Relaxed structures: InPS2Te2

Biaxial strain was applied to InPS2Te2 in the (001) plane. Positive strain is tensile. Indices refer to the conventional cell of the ordered crystal (C2). The atoms and the rest of the lattice relaxed, so that the only stress is the imposed one.

InPS2Te2 (C2), -1% biaxial strain in the (001) plane, relaxed in PBE+D3(BJ) (VASP) (doubtful):
{"group": "C2", "cell": {"a": 8.489, "b": 9.428, "c": 5.721, "beta": 130.57}, "sites": [["In", "2b", 0, 0.5105, 0.5], ["P", "2a", 0, 0.9861, 0], ["S", "4c", 0.2124, 0.8627, 0.0234], ["Te", "4c", 0.1941, 0.1389, 0.4741]]}

InPS2Te2 (C2), -2% biaxial strain in the (001) plane, relaxed in PBE+D3(BJ) (VASP) (doubtful):
{"group": "C2", "cell": {"a": 8.404, "b": 9.333, "c": 5.707, "beta": 129.85}, "sites": [["In", "2b", 0, 0.5081, 0.5], ["P", "2a", 0, 0.9871, 0], ["S", "4c", 0.2135, 0.8621, 0.0219], ["Te", "4c", 0.1925, 0.1403, 0.4725]]}

InPS2Te2 (C2), -3% biaxial strain in the (001) plane, relaxed in PBE+D3(BJ) (VASP) (doubtful):
{"group": "C2", "cell": {"a": 8.318, "b": 9.238, "c": 5.691, "beta": 129.1}, "sites": [["In", "2b", 0, 0.5049, 0.5], ["P", "2a", 0, 0.9884, 0], ["S", "4c", 0.2143, 0.8617, 0.0195], ["Te", "4c", 0.1916, 0.1417, 0.4713]]}

InPS2Te2 (C2), -3% biaxial strain in the (001) plane, other dimensions held, relaxed in PBE+D3(BJ) (VASP) (doubtful):
{"group": "C2", "cell": {"a": 8.318, "b": 9.238, "c": 5.654, "beta": 130.42}, "sites": [["In", "2b", 0, 0.5064, 0.5], ["P", "2a", 0, 0.9875, 0], ["S", "4c", 0.2112, 0.8606, 0.0122], ["Te", "4c", 0.1957, 0.1425, 0.4795]]}
